Relaxed structures: MgZn3O4

One point defect at a time was put into strained MgZn3O4: O vacancy; Mg-on-Zn antisite (site 1 of 2). The perfect cell has 32 atoms. Its lattice was held, and the atoms relaxed.

MgZn3O4 (I-42m), under +2.4% of biaxial strain in the (001) plane, relaxed in PBEsol (VASP):
{"group": "I-42m", "cell": {"a": 4.663, "c": 8.783}, "sites": [["Mg", "2b", 0, 0, 0.5], ["O", "8i", 0.2492, 0.2492, 0.3755], ["Zn", "2a", 0, 0, 0], ["Zn", "4d", 0, 0.5, 0.25]]}

A neutral O vacancy in MgZn3O4 (I-42m), under +2.4% of biaxial strain in the (001) plane, 32-atom cell, relaxed in PBEsol (VASP):
31
Lattice="-4.6631 -4.6631 0 -4.6631 4.6631 0 -4.6631 0 -8.7833" pbc="T T T"
Zn -9.32 -0.006 -8.757
Zn -4.679 0.015 -8.772
Mg -7.031 -2.295 -8.703
O -10.507 -1.184 -7.685
O -8.142 1.18 -7.685
O -8.224 -3.471 -7.622
O -5.856 -1.103 -7.622
Zn -11.667 0.002 -6.59
Zn -9.329 2.341 -6.59
Zn -9.473 -2.398 -6.473
Zn -6.928 0.147 -6.473
O -8.171 -1.155 -5.525
O -10.496 1.17 -5.49
O -8.135 3.472 -5.481
Zn -6.848 2.185 -4.588
Zn -7.012 -2.314 -4.415
Mg -4.605 -0.058 -4.363
Mg -9.323 -0.003 -4.411
O -8.111 1.175 -3.364
O -5.838 3.448 -3.364
O -5.831 -1.152 -3.301
O -3.511 1.167 -3.301
Zn -4.623 -2.345 -2.235
Zn -6.992 0.03 -2.186
Zn -2.318 -0.04 -2.235
Zn -4.694 2.329 -2.186
O -5.824 -3.502 -1.146
O -8.174 -1.152 -1.099
O -3.496 -1.167 -1.097
O -5.857 1.194 -1.033
Mg -6.991 -2.336 -0.035

A neutral Mg-on-Zn antisite (site 1 of 2) in MgZn3O4 (I-42m), under +2.4% of biaxial strain in the (001) plane, 32-atom cell, relaxed in PBEsol (VASP):
{"group": "I-4m2", "cell": {"a": 6.595, "c": 17.567}, "sites": [["Mg", "2b", 0, 0, 0.5], ["Mg", "4e", 0, 0, 0.2501], ["Mg", "4f", 0, 0.5, 0.0008], ["O", "8i", 0, 0.2491, 0.1878], ["O", "8i", 0, 0.2492, 0.6876], ["O", "8i", 0, 0.2496, 0.4381], ["O", "8i", 0, 0.2511, 0.9379], ["Zn", "2a", 0, 0, 0], ["Zn", "2c", 0, 0.5, 0.25], ["Zn", "2d", 0, 0.5, 0.75], ["Zn", "16j", 0.2494, 0.2505, 0.1249]]}
